Relaxed structures: MgTiO3

The crystal structure of MgTiO3 was changed from C2/m to R-3 or Pnma. The composition was held, and the atoms and the lattice relaxed within each structure's symmetry.

MgTiO3 (C2/m), relaxed in LDA (VASP):
{"group": "C2/m", "cell": {"a": 12.614, "b": 3.14, "c": 5.732, "beta": 101.81}, "sites": [["Mg", "4i", 0.1635, 0.5, 0.3206], ["O", "4i", 0.0056, 0.5, 0.7428], ["O", "4i", 0.1546, 0, 0.0879], ["O", "4i", 0.1714, 0, 0.5754], ["Ti", "4i", 0.0848, 0, 0.7901]]}

MgTiO3 (Pnma), unstable to distortion according to a learned potential, relaxed in LDA (VASP):
{"group": "Pnma", "cell": {"a": 5.23, "b": 7.323, "c": 4.986}, "sites": [["Mg", "4c", 0.0615, 0.75, 0.9864], ["O", "4c", 0.0564, 0.25, 0.6269], ["O", "8d", 0.1879, 0.0674, 0.1825], ["Ti", "4b", 0, 0, 0.5]]}
